Sc3MoSn2N2 (P3m1)

Sc3MoSn2N2 was built from Sc3TiSn2N2 (P3m1) by replacing Ti by Mo.

Our DFT code relaxed the cell in r2SCAN, with our DFT code's soft PAW datasets, plane waves to 500 eV, Gaussian smearing of 0.1 eV. A copy was also relaxed with PBEsol (our DFT code) and the machine-learned potential MACE-MPA-0.

Computing times, on virtual CPUs of a shared AMD EPYC server
Method | k-points | One run
r2SCAN (our DFT code) | 13×13×3 | 85 s on 1 CPU
PBEsol (our DFT code) | 13×13×3 | 36 s on 1 CPU
MS2 (VASP) | 13×13×3 | not given
MACE-MPA-0 | n/a | under 1 s on 1 CPU
PBEsol+DMFT (w2dynamics) | 12×12×2 | not given
One run is the wall time to compute the 8-atom cell from scratch, at fixed geometry with those k-points, plus any analysis of its bands, orbitals and charges, which differs between methods. DMFT's k-points and times are for primitive cells, which can have fewer atoms, and one run covers its bands and all the iterations of its loop.

The resistivity is only the part that phonons cause in a perfect, ordered crystal, by the Boltzmann equation with harmonic phonons and no thermal expansion. In tests, half of 74 compounds measured 1.1 to 2 times r2SCAN's value, or 1.2 to 2.1 times PBEsol's, in part from their defects. A quarter measured more, carbides often several times as much, and a few about a third less than was computed. The mean over directions is the inverse of the mean conductivity, and is near a polycrystal's value. The density of states is a broadened average over interpolated bands, and can be 20% or more from the value at the Fermi level itself.

Property | r2SCAN | PBEsol | MACE-MPA-0
Formation energy (eV/atom) | −1.098 | −1.131 | −1.003
Volume per atom (Å³) | 16.20 | 15.80 | 16.50
Resistivity from phonons at 300 K (mean over directions), in μΩ cm | 34.3 | 24.6 | n/a
Bulk modulus (GPa) | n/a | 132 | 111
Density of states at E_F (states/eV per atom) | 0.34 | 0.34 | n/a

It has no band gap in r2SCAN, and the states at the Fermi level are mainly Sc d and Mo d. Dynamical mean-field theory (PBEsol+DMFT in w2dynamics; U = 3.7 eV and J = 0.53 eV on Mo d; a static U of 6 eV on N p) describes the paramagnet at 600 K. Such results depend on U and J, and some true Mott insulators stay metals. The paramagnet is a Fermi liquid. It has a mass enhancement of 1.1 and no large unscreened d moment.

At 0 K, r2SCAN finds no imaginary vibration in a supercell of 400 atoms, though MACE-MPA-0 finds a vibration that is very soft or unstable.

The crystal is trigonal (P3m1). Its primitive cell in fractional coordinates:
a, b, c = 3.261, 3.261, 14.074 Å; α, β, γ = 90°, 90°, 120°
N 0.6667 0.3333 0.4272
N 0.6667 0.3333 0.9177
Sc 0 0 0.9947
Sc 0 0 0.3437
Sc 0.3333 0.6667 0.513
Mo 0.3333 0.6667 0.8401
Sn 0 0 0.6854
Sn 0.3333 0.6667 0.1708